Relaxed structures: InP

A uniaxial stress strained InP along [001]. Positive strain is tensile. The atoms and the rest of the lattice relaxed, so that the only stress is the imposed one.

InP (F-43m), relaxed in revPBE (ABINIT):
{"group": "F-43m", "cell": {"a": 6.01}, "sites": [["In", "4a", 0, 0, 0], ["P", "4d", 0.25, 0.25, 0.75]]}

InP (F-43m), relaxed in PBE+D3 (SIESTA):
{"group": "F-43m", "cell": {"a": 5.946}, "sites": [["In", "4a", 0, 0, 0], ["P", "4c", 0.25, 0.25, 0.25]]}

InP (F-43m), -0.75% uniaxial strain along [001], relaxed in revPBE (ABINIT):
{"group": "I-4m2", "cell": {"a": 4.261, "c": 5.965}, "sites": [["In", "2a", 0, 0, 0], ["P", "2d", 0, 0.5, 0.75]]}

InP (F-43m), -0.75% uniaxial strain along [001], relaxed in PBE+D3 (SIESTA):
{"group": "I-4m2", "cell": {"a": 4.216, "c": 5.902}, "sites": [["In", "2a", 0, 0, 0], ["P", "2c", 0, 0.5, 0.25]]}

InP (F-43m), -1.5% uniaxial strain along [001], relaxed in PBEsol (VASP):
{"group": "I-4m2", "cell": {"a": 4.18, "c": 5.791}, "sites": [["In", "2a", 0, 0, 0], ["P", "2d", 0, 0.5, 0.75]]}

InP (F-43m), -1.5% uniaxial strain along [001], relaxed in revPBE (ABINIT):
{"group": "I-4m2", "cell": {"a": 4.272, "c": 5.92}, "sites": [["In", "2a", 0, 0, 0], ["P", "2d", 0, 0.5, 0.75]]}

InP (F-43m), -1.5% uniaxial strain along [001], relaxed in PBE+D3 (SIESTA):
{"group": "I-4m2", "cell": {"a": 4.228, "c": 5.857}, "sites": [["In", "2a", 0, 0, 0], ["P", "2d", 0, 0.5, 0.75]]}

InP (F-43m), -2.25% uniaxial strain along [001], relaxed in PBEsol (VASP):
{"group": "I-4m2", "cell": {"a": 4.191, "c": 5.747}, "sites": [["In", "2a", 0, 0, 0], ["P", "2d", 0, 0.5, 0.75]]}

InP (F-43m), -2.25% uniaxial strain along [001], relaxed in revPBE (ABINIT):
{"group": "I-4m2", "cell": {"a": 4.283, "c": 5.875}, "sites": [["In", "2a", 0, 0, 0], ["P", "2d", 0, 0.5, 0.75]]}

InP (F-43m), -2.25% uniaxial strain along [001], relaxed in PBE+D3 (SIESTA):
{"group": "I-4m2", "cell": {"a": 4.239, "c": 5.813}, "sites": [["In", "2a", 0, 0, 0], ["P", "2d", 0, 0.5, 0.75]]}

InP (F-43m), -2.25% uniaxial strain along [001], other dimensions held, relaxed in PBEsol (VASP):
{"group": "I-4m2", "cell": {"a": 4.157, "c": 5.747}, "sites": [["In", "2a", 0, 0, 0], ["P", "2d", 0, 0.5, 0.75]]}

InP (F-43m), -2.25% uniaxial strain along [001], other dimensions held, relaxed in revPBE (ABINIT):
{"group": "I-4m2", "cell": {"a": 4.25, "c": 5.875}, "sites": [["In", "2a", 0, 0, 0], ["P", "2c", 0, 0.5, 0.25]]}

InP (F-43m), -2.25% uniaxial strain along [001], other dimensions held, relaxed in PBE+D3 (SIESTA):
{"group": "I-4m2", "cell": {"a": 4.205, "c": 5.813}, "sites": [["In", "2a", 0, 0, 0], ["P", "2d", 0, 0.5, 0.75]]}
